BaZrHf2O7 (C2)

BaZrHf2O7 was derived from CaZrTi2O7 (C2) by replacing Ca by Ba, then replacing Ti by Hf.

How was it computed?
Structure relaxed by HSE06 in the program VASP. Relaxed separately: r2SCAN (VASP) and the machine-learned potential SevenNet-0.

Computing times, on virtual CPUs of a shared Intel Xeon server
Method | k-points | One run
HSE06 (VASP) | 3×3×3 | 9.2 min on 16 CPUs
r2SCAN (VASP) | 5×5×5 | 6.1 min on 1 CPU
SCAN+rVV10 (VASP) | 5×5×5 | 3.5 min on 2 CPUs
mBJ (VASP) | 5×5×5 | 5.9 min on 1 CPU
DSH (VASP) | 3×3×3 | 6.9 min on 16 CPUs
SevenNet-0 | n/a | under 1 s on 1 CPU
One run is the wall time to compute the 11-atom cell from scratch, at fixed geometry with those k-points, plus any analysis of its bands, orbitals and charges, which differs between methods. One run of DSH (VASP) leaves out the run for its permittivity. Semilocal runs correct the energies, forces and stresses of HSE06 (VASP) for a coarse k-mesh, and a single run's time leaves them out.

An atom moved by 0.9 Å as the cell relaxed, so its bonds may not be those that it was built with. The cell's proportions changed by 40% as it relaxed. The HSE06 k-mesh is coarse, which can put its gap about 0.05 eV off.

Where are the atoms?
The crystal is monoclinic (C2). Its primitive cell in extended XYZ format, in Å:
11
Lattice="3.623 -3.7173 0.3299 3.623 3.7173 0.3299 -0.4571 0 5.3625" pbc="T T T"
O 3.394 -1.987 3.011
O 3.761 2.289 1.75
O 3.027 2.289 4.272
O 4.964 -0.384 1.291
O 1.825 -0.384 4.731
O 4.748 0.439 4.092
O 2.041 0.439 1.93
Ba 3.623 -2.956 0.33
Hf 5.325 -1.325 3.008
Hf 1.464 -1.325 3.014
Zr 3.623 0.764 0.33

What does the calculation predict?
Property | HSE06 | r2SCAN | SevenNet-0
Band gap (eV) | 5.22 | 4.11 | n/a
Formation energy (eV/atom) | −3.470 | −3.641 | −3.307
Volume per atom (Å³) | 13.23 | 13.28 | 13.73
Bulk modulus (GPa) | n/a | n/a | 124
Harmonic-mean hole mass (m_e) | 2.01 | 2.10 | n/a
Shear modulus (GPa) | n/a | n/a | 42

In HSE06 the gap is direct; the valence edge is mainly O p. PBEsol in the program VASP disagrees on the shear modulus, giving 68 GPa.

What is known of its stability?
At 0 K, PBEsol in the program VASP finds no imaginary vibration at the zone centre.